Relaxed structures: TiMo7

In TiMo7, every Ti atom was replaced by Nb or Ta. Each began in the structure of TiMo7, and the atoms and the lattice relaxed within its symmetry.

TiMo7 (C2/m), relaxed in LDA (VASP):
{"group": "C2/m", "cell": {"a": 5.396, "b": 8.799, "c": 5.372, "beta": 109.45}, "sites": [["Mo", "2b", 0, 0.5, 0], ["Mo", "2c", 0, 0, 0.5], ["Mo", "2d", 0, 0.5, 0.5], ["Mo", "8j", 0.2488, 0.2482, 0.751], ["Ti", "2a", 0, 0, 0]]}

TiMo7 (C2/m), relaxed in RPBE (SIESTA):
{"group": "C2/m", "cell": {"a": 5.506, "b": 9.002, "c": 5.493, "beta": 109.39}, "sites": [["Mo", "2b", 0, 0.5, 0], ["Mo", "2c", 0, 0, 0.5], ["Mo", "2d", 0, 0.5, 0.5], ["Mo", "8j", 0.248, 0.2476, 0.7508], ["Ti", "2a", 0, 0, 0]]}

NbMo7 (C2/m), relaxed in r2SCAN (VASP):
{"group": "C2/m", "cell": {"a": 5.506, "b": 8.97, "c": 5.494, "beta": 109.53}, "sites": [["Mo", "2b", 0, 0.5, 0], ["Mo", "2c", 0, 0, 0.5], ["Mo", "2d", 0, 0.5, 0.5], ["Mo", "8j", 0.2486, 0.2483, 0.7487], ["Nb", "2a", 0, 0, 0]]}

NbMo7 (C2/m), relaxed in RPBE (SIESTA):
{"group": "C2/m", "cell": {"a": 5.543, "b": 9.037, "c": 5.53, "beta": 109.49}, "sites": [["Mo", "2b", 0, 0.5, 0], ["Mo", "2c", 0, 0, 0.5], ["Mo", "2d", 0, 0.5, 0.5], ["Mo", "8j", 0.2488, 0.2486, 0.749], ["Nb", "2a", 0, 0, 0]]}

TaMo7 (C2/m), relaxed in RPBE (SIESTA):
{"group": "C2/m", "cell": {"a": 5.545, "b": 9.037, "c": 5.531, "beta": 109.5}, "sites": [["Mo", "2b", 0, 0.5, 0], ["Mo", "2c", 0, 0, 0.5], ["Mo", "2d", 0, 0.5, 0.5], ["Mo", "8j", 0.248, 0.2482, 0.7493], ["Ta", "2a", 0, 0, 0]]}
